Relaxed structures: SnBi

The crystal structure of SnBi was changed from Cmce to CsCl type, I-4m2, CuPt type or NiAs type. The composition was held, and the atoms and the lattice relaxed within each structure's symmetry.

SnBi (Pm-3m), unstable to distortion according to a learned potential, relaxed in PBE (VASP):
{"group": "Pm-3m", "cell": {"a": 3.904}, "sites": [["Bi", "1b", 0.5, 0.5, 0.5], ["Sn", "1a", 0, 0, 0]]}

SnBi (R-3m), unstable to distortion according to a learned potential, relaxed in PBE (VASP):
{"group": "R-3m", "cell": {"a": 3.519, "c": 16.925}, "sites": [["Bi", "3b", 0, 0, 0.5], ["Sn", "3a", 0, 0, 0]]}

SnBi (P63/mmc), relaxed in PBE (VASP):
{"group": "P6_3/mmc", "cell": {"a": 4.402, "c": 7.782}, "sites": [["Bi", "2c", "1/3", "2/3", 0.25], ["Sn", "2a", 0, 0, 0]]}
